Relaxed structures: KLiZnTe2

One point defect at a time was put into KLiZnTe2: K vacancy; Te-on-Zn antisite; Li interstitial. The perfect cell has 25 atoms. Its lattice was held, and the atoms relaxed.

KLiZnTe2 (I-4m2), relaxed in r2SCAN+D3(BJ):
{"group": "I-4m2", "cell": {"a": 4.339, "c": 14.733}, "sites": [["K", "2a", 0, 0, 0], ["Li", "2d", 0, 0.5, 0.75], ["Te", "4e", 0, 0, 0.3596], ["Zn", "2c", 0, 0.5, 0.25]]}

A neutral K vacancy in KLiZnTe2 (I-4m2), 25-atom cell, relaxed in r2SCAN:
{"group": "I-4", "cell": {"a": 9.806, "c": 14.929}, "sites": [["K", "8g", 0.1137, 0.694, 0.5], ["Li", "2c", 0, 0.5, 0.25], ["Li", "8g", 0.0985, 0.1999, 0.7522], ["Te", "4e", 0, 0, 0.3566], ["Te", "8g", 0.1015, 0.6983, 0.8577], ["Te", "8g", 0.1031, 0.6979, 0.1424], ["Zn", "2d", 0, 0.5, 0.75], ["Zn", "8g", 0.0984, 0.2007, 0.2478]]}

A neutral K vacancy in KLiZnTe2 (I-4m2), 25-atom cell, relaxed in PBEsol:
{"group": "I-4", "cell": {"a": 9.695, "c": 14.679}, "sites": [["K", "8g", 0.1115, 0.6947, 0.4995], ["Li", "2c", 0, 0.5, 0.25], ["Li", "8g", 0.0983, 0.2008, 0.7515], ["Te", "4e", 0, 0, 0.3587], ["Te", "8g", 0.1008, 0.6984, 0.8602], ["Te", "8g", 0.1038, 0.6986, 0.1404], ["Zn", "2d", 0, 0.5, 0.75], ["Zn", "8g", 0.0985, 0.2005, 0.2475]]}

A neutral K vacancy in KLiZnTe2 (I-4m2), 25-atom cell, relaxed in r2SCAN+D3(BJ):
{"group": "I-4", "cell": {"a": 9.702, "c": 14.733}, "sites": [["K", "8g", 0.1112, 0.6949, 0.4997], ["Li", "2c", 0, 0.5, 0.25], ["Li", "8g", 0.0987, 0.2003, 0.7517], ["Te", "4e", 0, 0, 0.3587], ["Te", "8g", 0.1009, 0.6988, 0.8598], ["Te", "8g", 0.1031, 0.6986, 0.1405], ["Zn", "2d", 0, 0.5, 0.75], ["Zn", "8g", 0.0986, 0.2006, 0.2478]]}

A neutral Te-on-Zn antisite in KLiZnTe2 (I-4m2), 25-atom cell, relaxed in r2SCAN:
25
Lattice="-8.7709 4.3855 0 4.3855 8.7709 0 6.5782 2.1927 -7.4645" pbc="T T T"
K 2.335 6.485 -7.377
K 6.505 6.61 -7.404
K 6.569 11.091 -7.361
K -2.13 6.589 -7.295
Te 4.628 4.377 -5.612
Te 0.089 8.795 -5.426
Te 4.435 8.783 -5.43
Te -0.02 13.11 -5.429
Te -0.008 4.421 -5.265
Li -4.508 6.676 -3.864
Zn 6.594 8.547 -3.851
Zn -2.205 8.746 -3.876
Zn 2.238 8.985 -3.907
Li 4.256 6.438 -3.823
Zn -2.319 4.44 -3.745
Li 4.432 10.82 -3.651
Li -0.014 10.933 -3.747
Li -0.004 6.802 -3.631
Te 1.692 4.431 -2.926
Te -2.258 6.614 -2.199
Te -2.245 10.836 -2.166
Te 2.196 11.061 -2.194
Te 2.239 1.65 -1.97
Te 2.214 7.167 -1.959
K -4.388 8.694 -0.036

A neutral Te-on-Zn antisite in KLiZnTe2 (I-4m2), 25-atom cell, relaxed in PBEsol:
25
Lattice="-8.6717 4.3359 0 4.3359 8.6717 0 6.5038 2.1679 -7.3397" pbc="T T T"
K 6.439 6.53 -7.287
K 2.304 6.401 -7.242
K -2.109 6.516 -7.158
K 6.483 10.968 -7.234
Te 4.567 4.333 -5.532
Te 0.069 8.702 -5.364
Te 4.387 8.681 -5.38
Te -0.015 12.959 -5.373
Te -0.024 4.363 -5.227
Zn 2.214 8.879 -3.86
Li -4.455 6.594 -3.793
Zn 6.521 8.459 -3.804
Zn -2.181 8.652 -3.79
Zn -2.282 4.379 -3.687
Li 4.205 6.377 -3.749
Li -0.012 10.814 -3.674
Li -0.005 6.709 -3.585
Li 4.386 10.702 -3.604
Te 1.685 4.377 -2.881
Te -2.229 6.533 -2.129
Te -2.223 10.74 -2.09
Te 2.182 10.915 -2.122
Te 2.222 1.631 -1.905
Te 2.189 7.09 -1.899
K -4.339 8.609 -0.031

A neutral Te-on-Zn antisite in KLiZnTe2 (I-4m2), 25-atom cell, relaxed in r2SCAN+D3(BJ):
25
Lattice="-8.6779 4.339 0 4.339 8.6779 0 6.5084 2.1695 -7.3667" pbc="T T T"
K 2.309 6.409 -7.282
K 6.439 6.537 -7.308
K 6.483 10.975 -7.268
K -2.103 6.51 -7.184
Te 4.559 4.327 -5.547
Te 0.075 8.708 -5.374
Te 4.387 8.688 -5.389
Te -0.018 12.968 -5.382
Te 0 4.373 -5.242
Zn 2.216 8.892 -3.865
Li 4.203 6.372 -3.767
Li -4.462 6.598 -3.805
Zn 6.522 8.458 -3.808
Zn -2.189 8.653 -3.814
Zn -2.28 4.391 -3.708
Li -0.014 10.82 -3.686
Li -0.001 6.72 -3.593
Li 4.393 10.713 -3.618
Te 1.686 4.387 -2.881
Te -2.228 6.538 -2.143
Te -2.226 10.73 -2.104
Te 2.184 10.941 -2.144
Te 2.22 1.63 -1.918
Te 2.192 7.1 -1.909
K -4.348 8.615 -0.04

A neutral Li interstitial in KLiZnTe2 (I-4m2), 25-atom cell, relaxed in r2SCAN:
26
Lattice="-8.7709 4.3855 0 4.3855 8.7709 0 6.5782 2.1927 -7.4645" pbc="T T T"
K 2.193 10.964 -6.885
Te -0.018 4.434 -5.386
Te 4.385 4.385 -5.359
Te 0.018 8.722 -5.386
Te 4.402 8.837 -5.394
Te -0.017 13.091 -5.394
Li -4.461 6.442 -3.856
Li 4.461 6.714 -3.856
Zn -2.235 4.364 -3.774
Zn 2.091 4.493 -3.834
Zn -2.091 8.663 -3.834
Zn 2.235 8.793 -3.774
Li 0 6.578 -3.71
Li -0.092 10.927 -3.701
Li 4.478 11.001 -3.701
Zn 6.578 8.771 -3.547
Li -4.385 8.771 -2.451
Te -2.256 6.526 -2.175
Te 2.256 6.63 -2.175
Te 2.193 10.964 -2.169
Te 2.283 2.51 -2.042
Te -2.283 10.646 -2.042
K -4.412 4.383 -0.091
K 4.412 8.773 -0.091
K -0.013 4.421 0
K 0.013 8.735 0

A neutral Li interstitial in KLiZnTe2 (I-4m2), 25-atom cell, relaxed in PBEsol:
26
Lattice="-8.6717 4.3359 0 4.3359 8.6717 0 6.5038 2.1679 -7.3397" pbc="T T T"
K 2.168 10.84 -6.75
Te 4.336 4.336 -5.318
Te -0.066 4.397 -5.309
Te 0.066 8.611 -5.309
Te 4.393 8.736 -5.306
Te -0.057 12.943 -5.306
Zn 2.06 4.356 -3.794
Li -4.353 6.397 -3.82
Li 4.353 6.611 -3.82
Zn -2.06 8.652 -3.794
Zn -2.234 4.355 -3.638
Li 0 6.504 -3.603
Zn 2.234 8.653 -3.638
Zn 6.504 8.672 -3.583
Li -0.026 10.791 -3.649
Li 4.362 10.888 -3.649
Li -4.336 8.672 -2.421
Te 2.243 2.29 -2.065
Te 2.255 6.423 -2.069
Te -2.255 6.585 -2.069
Te -2.243 10.718 -2.065
Te 2.168 10.84 -2.064
K -4.337 4.328 -0.056
K 4.337 8.68 -0.056
K 0 4.338 -0.03
K 0 8.67 -0.03

A neutral Li interstitial in KLiZnTe2 (I-4m2), 25-atom cell, relaxed in r2SCAN+D3(BJ):
26
Lattice="-8.6779 4.339 0 4.339 8.6779 0 6.5084 2.1695 -7.3667" pbc="T T T"
K 2.169 10.847 -6.815
Te 4.36 8.737 -5.352
Te -0.021 12.958 -5.352
Te 4.339 4.339 -5.313
Te -0.024 4.389 -5.336
Te 0.024 8.628 -5.336
Zn 2.069 4.434 -3.788
Li -4.416 6.375 -3.802
Li 4.416 6.642 -3.802
Zn -2.069 8.582 -3.788
Zn -2.217 4.324 -3.72
Li 0 6.508 -3.652
Zn 2.217 8.693 -3.72
Li -0.087 10.817 -3.656
Li 4.426 10.878 -3.656
Zn 6.508 8.678 -3.508
Li -4.339 8.678 -2.404
Te -2.236 6.473 -2.116
Te 2.236 6.544 -2.116
Te 2.169 10.847 -2.114
Te 2.251 2.469 -1.99
Te -2.251 10.548 -1.99
K -4.371 4.329 -0.092
K 4.371 8.688 -0.092
K -0.024 4.376 -0.002
K 0.024 8.641 -0.002
